Relaxed structures: Rh2O3

Films of Rh2O3 with (0001) faces were cut to different thicknesses. Each has the bulk's composition, and bare surfaces. The in-plane lattice was held at the bulk's, and all atoms relaxed.

Rh2O3 (R-3c), relaxed in PBEsol (Quantum ESPRESSO):
{"group": "R-3c", "cell": {"a": 5.118, "c": 13.842}, "sites": [["O", "18e", 0, 0.2997, 0.25], ["Rh", "12c", 0, 0, 0.1506]]}

The (0001) surface of Rh2O3 (R-3c), 4.6 Å film, relaxed in PBEsol (Quantum ESPRESSO):
10
Lattice="5.1181 0 0 -2.559 4.4324 0 0 0 17.162" pbc="T T F"
Rh 2.559 1.477 6.93
O 0.733 1.477 7.433
O -1.646 3.059 7.433
O 0.913 4.328 7.433
Rh 0 0 8.581
Rh 0 2.955 8.581
O -0.733 1.477 9.729
O 1.646 3.059 9.729
O -0.913 4.328 9.729
Rh 2.559 1.477 10.232

The (0001) surface of Rh2O3 (R-3c), 6.9 Å film, relaxed in PBEsol (Quantum ESPRESSO):
15
Lattice="5.1181 0 0 -2.559 4.4324 0 0 0 19.4652" pbc="T T F"
Rh 2.559 1.477 6.911
O 0.722 1.391 7.423
O -1.715 3.111 7.423
O 0.993 4.362 7.423
Rh 0 2.955 8.395
Rh 0 0 8.68
O -0.79 1.586 9.733
O 1.581 2.955 9.733
O -0.79 4.324 9.733
Rh 2.559 1.477 10.785
Rh 0 2.955 11.071
O 3.281 0.086 12.042
O 0.993 1.548 12.042
O 3.403 2.799 12.042
Rh 0 0 12.554

The (0001) surface of Rh2O3 (R-3c), 9.2 Å film, relaxed in PBEsol (Quantum ESPRESSO):
20
Lattice="5.1181 0 0 -2.559 4.4324 0 0 0 21.7683" pbc="T T F"
Rh 2.559 1.477 6.917
O 0.725 1.388 7.423
O -1.719 3.111 7.423
O 0.995 4.366 7.423
Rh 0 2.955 8.401
Rh 0 0 8.681
O -0.77 1.605 9.734
O 1.554 2.963 9.734
O -0.784 4.297 9.734
Rh 2.559 1.477 10.646
Rh 0 2.955 11.123
O 3.343 0.135 12.034
O 1.005 1.469 12.034
O 3.329 2.828 12.034
Rh 0 0 13.087
Rh 2.559 1.477 13.367
O 1.565 0.066 14.345
O 4.278 1.322 14.345
O 1.834 3.044 14.345
Rh 0 2.955 14.851
